Relaxed structures: MgHgS2

Hydrostatic pressure was applied to MgHgS2. The atoms and the lattice relaxed at each pressure.

MgHgS2 (R-3m), relaxed in vdW-DF-C09 (SIESTA):
{"group": "R-3m", "cell": {"a": 3.877, "c": 21.712}, "sites": [["Hg", "3b", 0, 0, 0.5], ["Mg", "3a", 0, 0, 0], ["S", "6c", 0, 0, 0.3922]]}

MgHgS2 (R-3m), at 2 GPa, relaxed in HSE06 (VASP):
{"group": "R-3m", "cell": {"a": 3.885, "c": 21.389}, "sites": [["Hg", "3b", 0, 0, 0.5], ["Mg", "3a", 0, 0, 0], ["S", "6c", 0, 0, 0.3922]]}

MgHgS2 (R-3m), at 2 GPa, relaxed in PBEsol (VASP):
{"group": "R-3m", "cell": {"a": 3.85, "c": 21.324}, "sites": [["Hg", "3b", 0, 0, 0.5], ["Mg", "3a", 0, 0, 0], ["S", "6c", 0, 0, 0.392]]}

MgHgS2 (R-3m), at 2 GPa, relaxed in r2SCAN (VASP):
{"group": "R-3m", "cell": {"a": 3.858, "c": 21.479}, "sites": [["Hg", "3b", 0, 0, 0.5], ["Mg", "3a", 0, 0, 0], ["S", "6c", 0, 0, 0.3924]]}

MgHgS2 (R-3m), at 2 GPa, relaxed in vdW-DF-C09 (SIESTA):
{"group": "R-3m", "cell": {"a": 3.807, "c": 21.656}, "sites": [["Hg", "3b", 0, 0, 0.5], ["Mg", "3a", 0, 0, 0], ["S", "6c", 0, 0, 0.3925]]}

MgHgS2 (R-3m), at 4 GPa, relaxed in HSE06 (VASP):
{"group": "R-3m", "cell": {"a": 3.815, "c": 21.342}, "sites": [["Hg", "3b", 0, 0, 0.5], ["Mg", "3a", 0, 0, 0], ["S", "6c", 0, 0, 0.3925]]}

MgHgS2 (R-3m), at 4 GPa, relaxed in PBEsol (VASP):
{"group": "R-3m", "cell": {"a": 3.78, "c": 21.292}, "sites": [["Hg", "3b", 0, 0, 0.5], ["Mg", "3a", 0, 0, 0], ["S", "6c", 0, 0, 0.3923]]}

MgHgS2 (R-3m), at 4 GPa, relaxed in r2SCAN (VASP):
{"group": "R-3m", "cell": {"a": 3.792, "c": 21.43}, "sites": [["Hg", "3b", 0, 0, 0.5], ["Mg", "3a", 0, 0, 0], ["S", "6c", 0, 0, 0.3927]]}

MgHgS2 (R-3m), at 4 GPa, relaxed in vdW-DF-C09 (SIESTA):
{"group": "R-3m", "cell": {"a": 3.748, "c": 21.604}, "sites": [["Hg", "3b", 0, 0, 0.5], ["Mg", "3a", 0, 0, 0], ["S", "6c", 0, 0, 0.3928]]}

MgHgS2 (R-3m), at 6 GPa, relaxed in HSE06 (VASP):
{"group": "R-3m", "cell": {"a": 3.756, "c": 21.305}, "sites": [["Hg", "3b", 0, 0, 0.5], ["Mg", "3a", 0, 0, 0], ["S", "6c", 0, 0, 0.3927]]}

MgHgS2 (R-3m), at 6 GPa, relaxed in PBEsol (VASP):
{"group": "R-3m", "cell": {"a": 3.72, "c": 21.265}, "sites": [["Hg", "3b", 0, 0, 0.5], ["Mg", "3a", 0, 0, 0], ["S", "6c", 0, 0, 0.3926]]}

MgHgS2 (R-3m), at 6 GPa, relaxed in r2SCAN (VASP):
{"group": "R-3m", "cell": {"a": 3.735, "c": 21.388}, "sites": [["Hg", "3b", 0, 0, 0.5], ["Mg", "3a", 0, 0, 0], ["S", "6c", 0, 0, 0.3929]]}

MgHgS2 (R-3m), at 6 GPa, relaxed in vdW-DF-C09 (SIESTA):
{"group": "R-3m", "cell": {"a": 3.697, "c": 21.56}, "sites": [["Hg", "3b", 0, 0, 0.5], ["Mg", "3a", 0, 0, 0], ["S", "6c", 0, 0, 0.393]]}
